Crystal record: Co4Ag3Pd (R-3m)

This crystal was derived from CoAg (R-3m; itself made from Ag by substitution) by replacing 25% of the Ag by Pd in an ordered pattern.

Method
Structure relaxed by PBEsol in the program VASP. Relaxed separately: the machine-learned potential MACE-MPA-0.

Computing times, on virtual CPUs of a shared server
Method | k-points | One run
PBEsol (VASP) | 8×8×8 | 3.1 min on 2 CPUs
MACE-MPA-0 | n/a | under 1 s on 1 CPU
One run is the wall time to compute the 8-atom cell from scratch, at fixed geometry with those k-points, plus any analysis of its bands, orbitals and charges, which differs between methods.

A machine-learned potential finds that this structure, once disturbed, distorts and gains at least 78 meV per atom. Bulk Co4Ag3Pd was computed with parallel spins. At its relaxed geometry under PBEsol, the lower of two antiparallel starts ends about 50 meV per magnetic atom higher, and no other order was tried.

Structure
The crystal is trigonal (R-3m). Its primitive cell in JSON:
{"lattice_angstrom": [[-2.6651, -4.616, 0.0], [-2.6651, 4.616, 0.0], [0.0, -3.0774, -4.3744]], "species": ["Co", "Co", "Co", "Co", "Pd", "Ag", "Ag", "Ag"], "fractional": [[0.0, 0.0, 0.0], [0.0, 0.5, 0.0], [0.5, 0.0, 0.0], [0.5, 0.5, 0.0], [0.5, 0.0, 0.5], [0.5, 0.5, 0.5], [0.0, 0.0, 0.5], [0.0, 0.5, 0.5]]}

Properties
Method | Formation energy (eV/atom) | Spin moment per atom (μB) | Volume per atom (Å³) | Bulk modulus (GPa)
PBEsol | 0.374 | 0.90 | 13.45 | n/a
MACE-MPA-0 | 0.370 | n/a | 14.30 | 145

It has no band gap in PBEsol, and the states at the Fermi level are mainly Co d.

Stability
At 0 K, MACE-MPA-0 finds it unstable, with imaginary vibration at the zone centre (down to 62i cm⁻¹). In PBEsol it is unstable against its elements.